Relaxed structures: Sc3InN

Biaxial strain was applied to Sc3InN in the (001) plane. Positive strain is tensile. The atoms and the rest of the lattice relaxed, so that the only stress is the imposed one.

Sc3InN (Pm-3m), -1% biaxial strain in the (001) plane, relaxed in PBE (Quantum ESPRESSO):
{"group": "P4/mmm", "cell": {"a": 4.426, "c": 4.493}, "sites": [["In", "1a", 0, 0, 0], ["N", "1d", 0.5, 0.5, 0.5], ["Sc", "1c", 0.5, 0.5, 0], ["Sc", "2e", 0, 0.5, 0.5]]}

Sc3InN (Pm-3m), -0.5% biaxial strain in the (001) plane, relaxed in PBE (Quantum ESPRESSO):
{"group": "P4/mmm", "cell": {"a": 4.448, "c": 4.482}, "sites": [["In", "1a", 0, 0, 0], ["N", "1d", 0.5, 0.5, 0.5], ["Sc", "1c", 0.5, 0.5, 0], ["Sc", "2e", 0, 0.5, 0.5]]}

Sc3InN (Pm-3m), +0.5% biaxial strain in the (001) plane, relaxed in PBE (Quantum ESPRESSO):
{"group": "P4/mmm", "cell": {"a": 4.493, "c": 4.459}, "sites": [["In", "1a", 0, 0, 0], ["N", "1d", 0.5, 0.5, 0.5], ["Sc", "1c", 0.5, 0.5, 0], ["Sc", "2e", 0, 0.5, 0.5]]}

Sc3InN (Pm-3m), +1% biaxial strain in the (001) plane, relaxed in PBE (Quantum ESPRESSO):
{"group": "P4/mmm", "cell": {"a": 4.515, "c": 4.448}, "sites": [["In", "1a", 0, 0, 0], ["N", "1d", 0.5, 0.5, 0.5], ["Sc", "1c", 0.5, 0.5, 0], ["Sc", "2e", 0, 0.5, 0.5]]}

Sc3InN (Pm-3m), +1% biaxial strain in the (001) plane, other dimensions held, relaxed in PBE (Quantum ESPRESSO):
{"group": "P4/mmm", "cell": {"a": 4.515, "c": 4.471}, "sites": [["In", "1a", 0, 0, 0], ["N", "1d", 0.5, 0.5, 0.5], ["Sc", "1c", 0.5, 0.5, 0], ["Sc", "2e", 0, 0.5, 0.5]]}
